Relaxed structures: TaNbW2C2N2

Biaxial strain was applied to TaNbW2C2N2 in the (001) plane. Positive strain is tensile. Indices refer to the conventional cell of the ordered crystal (Pmm2). The atoms and the rest of the lattice relaxed, so that the only stress is the imposed one.

TaNbW2C2N2 (Pmm2), relaxed in r2SCAN (VASP):
{"group": "Pmm2", "cell": {"a": 2.859, "b": 2.936, "c": 10.161}, "sites": [["C", "1a", 0, 0, 0.079], ["C", "1b", 0, 0.5, 0.8317], ["N", "1a", 0, 0, 0.585], ["N", "1b", 0, 0.5, 0.3379], ["Nb", "1c", 0.5, 0, 0.2498], ["Ta", "1d", 0.5, 0.5, 0.5014], ["W", "1c", 0.5, 0, 0.751], ["W", "1d", 0.5, 0.5, 0.9975]]}

TaNbW2C2N2 (Pmm2), relaxed in PBEsol (VASP):
{"group": "Pmm2", "cell": {"a": 2.845, "b": 2.918, "c": 10.109}, "sites": [["C", "1a", 0, 0, 0.0791], ["C", "1b", 0, 0.5, 0.8318], ["N", "1a", 0, 0, 0.5852], ["N", "1b", 0, 0.5, 0.3373], ["Nb", "1c", 0.5, 0, 0.25], ["Ta", "1d", 0.5, 0.5, 0.5016], ["W", "1c", 0.5, 0, 0.7508], ["W", "1d", 0.5, 0.5, 0.9975]]}

TaNbW2C2N2 (Pmm2), +1.5% biaxial strain in the (001) plane, relaxed in r2SCAN (VASP):
{"group": "Pmm2", "cell": {"a": 2.902, "b": 2.98, "c": 10.083}, "sites": [["C", "1a", 0, 0, 0.0788], ["C", "1b", 0, 0.5, 0.8314], ["N", "1a", 0, 0, 0.5848], ["N", "1b", 0, 0.5, 0.3379], ["Nb", "1c", 0.5, 0, 0.2499], ["Ta", "1d", 0.5, 0.5, 0.5016], ["W", "1c", 0.5, 0, 0.7512], ["W", "1d", 0.5, 0.5, 0.9977]]}

TaNbW2C2N2 (Pmm2), +1.5% biaxial strain in the (001) plane, relaxed in PBEsol (VASP):
{"group": "Pmm2", "cell": {"a": 2.888, "b": 2.962, "c": 10.026}, "sites": [["C", "1a", 0, 0, 0.0788], ["C", "1b", 0, 0.5, 0.8314], ["N", "1a", 0, 0, 0.5849], ["N", "1b", 0, 0.5, 0.3373], ["Nb", "1c", 0.5, 0, 0.2502], ["Ta", "1d", 0.5, 0.5, 0.5018], ["W", "1c", 0.5, 0, 0.751], ["W", "1d", 0.5, 0.5, 0.9978]]}

TaNbW2C2N2 (Pmm2), +3% biaxial strain in the (001) plane, relaxed in r2SCAN (VASP):
{"group": "Pmm2", "cell": {"a": 2.945, "b": 3.024, "c": 10.015}, "sites": [["C", "1a", 0, 0, 0.0787], ["C", "1b", 0, 0.5, 0.8312], ["N", "1a", 0, 0, 0.5848], ["N", "1b", 0, 0.5, 0.3381], ["Nb", "1c", 0.5, 0, 0.2498], ["Ta", "1d", 0.5, 0.5, 0.5017], ["W", "1c", 0.5, 0, 0.7513], ["W", "1d", 0.5, 0.5, 0.9976]]}

TaNbW2C2N2 (Pmm2), +3% biaxial strain in the (001) plane, relaxed in PBEsol (VASP):
{"group": "Pmm2", "cell": {"a": 2.931, "b": 3.006, "c": 9.952}, "sites": [["C", "1a", 0, 0, 0.0787], ["C", "1b", 0, 0.5, 0.8311], ["N", "1a", 0, 0, 0.5848], ["N", "1b", 0, 0.5, 0.3374], ["Nb", "1c", 0.5, 0, 0.2503], ["Ta", "1d", 0.5, 0.5, 0.502], ["W", "1c", 0.5, 0, 0.7512], ["W", "1d", 0.5, 0.5, 0.9979]]}

TaNbW2C2N2 (Pmm2), +4.5% biaxial strain in the (001) plane, relaxed in r2SCAN (VASP):
{"group": "Pmm2", "cell": {"a": 2.988, "b": 3.068, "c": 9.946}, "sites": [["C", "1a", 0, 0, 0.0788], ["C", "1b", 0, 0.5, 0.8311], ["N", "1a", 0, 0, 0.5848], ["N", "1b", 0, 0.5, 0.3384], ["Nb", "1c", 0.5, 0, 0.2497], ["Ta", "1d", 0.5, 0.5, 0.5017], ["W", "1c", 0.5, 0, 0.7513], ["W", "1d", 0.5, 0.5, 0.9975]]}

TaNbW2C2N2 (Pmm2), +4.5% biaxial strain in the (001) plane, relaxed in PBEsol (VASP):
{"group": "Pmm2", "cell": {"a": 2.973, "b": 3.049, "c": 9.88}, "sites": [["C", "1a", 0, 0, 0.0786], ["C", "1b", 0, 0.5, 0.831], ["N", "1a", 0, 0, 0.5847], ["N", "1b", 0, 0.5, 0.3376], ["Nb", "1c", 0.5, 0, 0.2502], ["Ta", "1d", 0.5, 0.5, 0.5021], ["W", "1c", 0.5, 0, 0.7513], ["W", "1d", 0.5, 0.5, 0.9978]]}

TaNbW2C2N2 (Pmm2), +4.5% biaxial strain in the (001) plane, other dimensions held, relaxed in r2SCAN (VASP):
{"group": "Pmm2", "cell": {"a": 2.988, "b": 3.068, "c": 10.161}, "sites": [["C", "1a", 0, 0, 0.0786], ["C", "1b", 0, 0.5, 0.8314], ["N", "1a", 0, 0, 0.5851], ["N", "1b", 0, 0.5, 0.3388], ["Nb", "1c", 0.5, 0, 0.2495], ["Ta", "1d", 0.5, 0.5, 0.5014], ["W", "1c", 0.5, 0, 0.7513], ["W", "1d", 0.5, 0.5, 0.9972]]}

TaNbW2C2N2 (Pmm2), +4.5% biaxial strain in the (001) plane, other dimensions held, relaxed in PBEsol (VASP):
{"group": "Pmm2", "cell": {"a": 2.973, "b": 3.049, "c": 10.109}, "sites": [["C", "1a", 0, 0, 0.0786], ["C", "1b", 0, 0.5, 0.8314], ["N", "1a", 0, 0, 0.5851], ["N", "1b", 0, 0.5, 0.3381], ["Nb", "1c", 0.5, 0, 0.2499], ["Ta", "1d", 0.5, 0.5, 0.5018], ["W", "1c", 0.5, 0, 0.7512], ["W", "1d", 0.5, 0.5, 0.9974]]}
